Relaxed structures: Cr3Au5

Biaxial strain was applied to Cr3Au5 in the (001) plane. Positive strain is tensile. Indices refer to the conventional cell of the ordered crystal (Cmmm). On the tetragonal axes of the simpler crystal in which Cr and Au aren't told apart, (001) is of the type {110}. The atoms and the rest of the lattice relaxed, so that the only stress is the imposed one.

Cr3Au5 (Cmmm), -3% biaxial strain in the (001) plane, spin-polarized, not the ground state, relaxed in PBEsol (VASP):
{"group": "Cmmm", "cell": {"a": 7.003, "b": 8.191, "c": 4.441}, "sites": [["Au", "2b", 0, 0.5, 0], ["Au", "4e", 0.25, 0.25, 0], ["Au", "4h", 0.2147, 0, 0.5], ["Cr", "2a", 0, 0, 0], ["Cr", "4j", 0, 0.2758, 0.5]]}

Cr3Au5 (Cmmm), -1.5% biaxial strain in the (001) plane, spin-polarized, not the ground state, relaxed in PBEsol (VASP):
{"group": "Cmmm", "cell": {"a": 7.111, "b": 8.317, "c": 4.362}, "sites": [["Au", "2b", 0, 0.5, 0], ["Au", "4e", 0.25, 0.25, 0], ["Au", "4h", 0.2183, 0, 0.5], ["Cr", "2a", 0, 0, 0], ["Cr", "4j", 0, 0.2724, 0.5]]}

Cr3Au5 (Cmmm), +1.5% biaxial strain in the (001) plane, spin-polarized, not the ground state, relaxed in PBEsol (VASP):
{"group": "Cmmm", "cell": {"a": 7.328, "b": 8.571, "c": 4.204}, "sites": [["Au", "2b", 0, 0.5, 0], ["Au", "4e", 0.25, 0.25, 0], ["Au", "4h", 0.2246, 0, 0.5], ["Cr", "2a", 0, 0, 0], ["Cr", "4j", 0, 0.267, 0.5]]}

Cr3Au5 (Cmmm), +3% biaxial strain in the (001) plane, spin-polarized, not the ground state, relaxed in PBEsol (VASP):
{"group": "Cmmm", "cell": {"a": 7.436, "b": 8.697, "c": 4.122}, "sites": [["Au", "2b", 0, 0.5, 0], ["Au", "4e", 0.25, 0.25, 0], ["Au", "4h", 0.2271, 0, 0.5], ["Cr", "2a", 0, 0, 0], ["Cr", "4j", 0, 0.2651, 0.5]]}

Cr3Au5 (Cmmm), +3% biaxial strain in the (001) plane, other dimensions held, spin-polarized, not the ground state, relaxed in PBEsol (VASP):
{"group": "Cmmm", "cell": {"a": 7.436, "b": 8.697, "c": 4.284}, "sites": [["Au", "2b", 0, 0.5, 0], ["Au", "4e", 0.25, 0.25, 0], ["Au", "4h", 0.2233, 0, 0.5], ["Cr", "2a", 0, 0, 0], ["Cr", "4j", 0, 0.2686, 0.5]]}
